Monoclinic Ga4In4As6BiSb from first principles

Ga4In4As6BiSb was derived from Ga2Al2P3Sb (R3m; itself made from AlP by substitution) by replacing P by As, then replacing 50% of the Sb by Bi in an ordered pattern, then replacing Al by In.

How was it computed?
r2SCAN: meta-GGA DFT (VASP), gave the structure
PBEsol: plane-wave DFT (VASP), relaxed for itself
PET-OMAD-S: machine-learned potential, relaxed for itself

Computing times, on virtual CPUs of a shared Intel Xeon server
Method | k-points | One run
r2SCAN (VASP) | 7×4×2 | not given
r2SCAN (GPAW) | 7×4×2 | 5.5 min on 8 CPUs
PBEsol (VASP) | 7×4×2 | not given
rSCAN (VASP) | 7×4×2 | not given
MGGAC (VASP) | 7×4×2 | not given
PET-OMAD-S | n/a | under 1 s on 1 CPU
One run is the wall time to compute the 16-atom cell from scratch, at fixed geometry with those k-points, plus any analysis of its bands, orbitals and charges, which differs between methods.

The density of states is a broadened average over interpolated bands, and can be 20% or more from the value at the Fermi level itself.

Where are the atoms?
The crystal is monoclinic (Pm). Its primitive cell in fractional coordinates:
a, b, c = 4.254, 7.368, 14.278 Å; α, β, γ = 99.93°, 90°, 90°
In 0.5 0.9965 0.4879
In 0 0.4947 0.4866
In 0 0.2522 0.7407
In 0.5 0.7422 0.7379
As 0 0.6892 0.0719
As 0.5 0.1914 0.0721
As 0.5 0.933 0.2992
As 0 0.4323 0.2988
As 0 0.1855 0.5545
As 0.5 0.6834 0.5524
Ga 0 0.0069 0.0239
Ga 0.5 0.5068 0.019
Ga 0 0.7483 0.2478
Ga 0.5 0.2494 0.2478
Bi 0 0.9441 0.8303
Sb 0.5 0.4441 0.8291

What does the calculation predict?
Formation energy (eV/atom): r2SCAN gives −0.267, PBEsol gives −0.123, PET-OMAD-S gives −0.129
Volume per atom (Å³): r2SCAN gives 27.55, PBEsol gives 27.29, PET-OMAD-S gives 27.23
Density of states within 0.4 eV of E_F (states/eV per atom): r2SCAN gives 0.07, PBEsol gives 0.11

It has no band gap in r2SCAN. The tight-binding model GFN1-xTB has no result, as it failed a test of convergence.

What is known of its stability?
At 0 K, PET-OMAD-S finds a vibration that is very soft or unstable.